Relaxed structures: Si7C2Ge5

In Si7C2Ge5, one Ge atom in 15 (site 4 of 5) was replaced by As or Bi. All runs used one cell of 42 atoms, in which the atoms and the lattice relaxed.

Si7C2Ge5 (R3m), relaxed in PBE (GPAW):
{"group": "R3m", "cell": {"a": 3.738, "c": 64.6}, "sites": [["C", "3a", 0, 0, 0.0397], ["C", "3a", 0, 0, 0.7443], ["Ge", "3a", 0, 0, 0.1746], ["Ge", "3a", 0, 0, 0.3289], ["Ge", "3a", 0, 0, 0.4566], ["Ge", "3a", 0, 0, 0.6109], ["Ge", "3a", 0, 0, 0.8928], ["Si", "3a", 0, 0, 0.0102], ["Si", "3a", 0, 0, 0.1373], ["Si", "3a", 0, 0, 0.2918], ["Si", "3a", 0, 0, 0.4193], ["Si", "3a", 0, 0, 0.5736], ["Si", "3a", 0, 0, 0.7151], ["Si", "3a", 0, 0, 0.8555]]}

As substituting for Ge (site 4 of 5) in Si7C2Ge5 (R3m), 1 in 15, relaxed in PBE (GPAW) (doubtful: the cells may differ in a second way, such as a distortion that only some of them made, so their differences needn't come from the stated change):
42
Lattice="0.0004 -6.552 0.0001 -5.6748 3.2764 -0.0001 1.8912 -1.0919 -21.4644" pbc="T T T"
Si -3.781 2.183 -20.889
Si -0.002 -4.369 -20.777
Si -1.892 -1.09 -20.777
C -3.775 2.179 -19.013
C -0.007 -4.372 -18.869
C -1.892 -1.083 -18.869
Si -1.93 -3.308 -18.324
Si 0.027 -0.016 -18.323
Si -3.775 0.05 -18.324
C -2.138 -3.419 -16.479
C 0.243 -0.14 -16.481
C -3.783 0.285 -16.479
Si -3.784 -2.608 -15.935
Si 0.367 -1.971 -15.935
Si -2.264 1.307 -15.932
Ge -3.784 -2.224 -13.553
Ge 0.034 -2.163 -13.553
Ge -1.927 1.112 -13.551
Si 0 -4.367 -12.722
Si -1.893 -1.092 -12.722
Si -3.784 2.185 -12.594
Ge 0 -4.366 -10.293
Ge -1.893 -1.093 -10.293
As -3.782 2.183 -10.136
Si -1.86 -3.258 -9.286
Si -3.783 -0.036 -9.286
Si -0.031 0.018 -9.295
Ge -1.889 -3.275 -6.87
Ge -3.783 -0.002 -6.87
Ge -0.001 0.001 -6.883
Si -3.786 -2.187 -5.987
Si 0.001 -2.18 -5.987
Si -1.888 1.09 -5.987
Ge -3.789 -2.189 -3.571
Ge 0.001 -2.176 -3.571
Ge -1.884 1.088 -3.571
Si 0.001 -4.356 -2.679
Si -1.901 -1.098 -2.679
Si -3.772 2.178 -2.682
Ge 0 -4.347 -0.273
Ge -1.909 -1.102 -0.273
Ge -3.765 2.173 -0.279

Bi substituting for Ge (site 4 of 5) in Si7C2Ge5 (R3m), 1 in 15, relaxed in PBE (GPAW):
42
Lattice="0 -6.505 -0.0002 -5.6335 3.2525 0.0004 1.8789 -1.0848 -21.6873" pbc="T T T"
Si 0.004 -4.336 -21.02
Si -1.877 -1.088 -21.019
Si -3.757 2.169 -21.021
C 0.008 -4.333 -19.114
C -1.877 -1.093 -19.114
C -3.761 2.171 -19.116
Si -1.881 -3.248 -18.566
Si -3.761 0 -18.566
Si 0.012 -0.007 -18.566
C -1.872 -3.251 -16.674
C -3.754 -0.006 -16.674
C -0.004 0.002 -16.674
Si -0.023 -2.183 -16.188
Si -3.755 -2.141 -16.188
Si -1.853 1.07 -16.189
Ge -0.05 -2.198 -13.765
Ge -3.755 -2.11 -13.765
Ge -1.826 1.054 -13.766
Si -3.755 2.168 -13.075
Si 0.001 -4.337 -12.789
Si -1.877 -1.084 -12.789
Ge 0 -4.337 -10.351
Ge -1.877 -1.084 -10.351
Bi -3.755 2.168 -10.398
Si -1.724 -3.164 -9.288
Si -3.755 -0.177 -9.288
Si -0.153 0.088 -9.288
Ge -1.87 -3.248 -6.885
Ge -3.755 -0.009 -6.885
Ge -0.007 0.004 -6.885
Si -3.755 -2.174 -5.983
Si 0.005 -2.166 -5.983
Si -1.882 1.087 -5.983
Ge -3.756 -2.175 -3.569
Ge 0.006 -2.165 -3.569
Ge -1.884 1.087 -3.569
Si 0 -4.337 -2.67
Si -1.878 -1.084 -2.67
Si -3.755 2.168 -2.652
Ge 0 -4.336 -0.269
Ge -1.878 -1.084 -0.268
Ge -3.755 2.168 -0.253
